Crystal record: Nb2W3Sn (Cmmm)

This crystal was derived from V5Sn (Cmmm) by replacing 60% of the V by W in an ordered pattern, then replacing V by Nb.

The geometry is from r2SCAN (VASP, 500 eV cutoff) under symmetry constraints. Values from the machine-learned potential PET-OMat-S follow a separate relaxation.

Computing times, on virtual CPUs of a shared Intel Xeon server
Method | k-points | One run
r2SCAN (VASP) | 9×9×11 | 3.4 min on 6 CPUs
PET-OMat-S | n/a | under 1 s on 1 CPU
One run is the wall time to compute the 6-atom cell from scratch, at fixed geometry with those k-points, plus any analysis of its bands, orbitals and charges, which differs between methods.

The density of states is a broadened average over interpolated bands, and can be 20% or more from the value at the Fermi level itself.

The crystal is orthorhombic (Cmmm). Its primitive cell in POSCAR format:
Nb2W3Sn
1.0
2.2425 -6.804 0
2.2425 6.804 0
0 0 3.3889
W Nb Sn
3 2 1
Direct
0 0 0
0.6716 0.3284 0
0.3284 0.6716 0
0.8375 0.1625 0.5
0.1625 0.8375 0.5
0.5 0.5 0.5

Method | Formation energy (eV/atom) | Volume per atom (Å³) | Bulk modulus (GPa) | Density of states at E_F (states/eV per atom)
r2SCAN | 0.178 | 17.24 | n/a | 0.56
PET-OMat-S | 0.214 | 17.54 | 208 | n/a

It has no band gap in r2SCAN, and the states at the Fermi level are mainly W d.

At 0 K, PET-OMat-S finds no imaginary vibration in a supercell of 24 atoms. In r2SCAN it is unstable against its elements.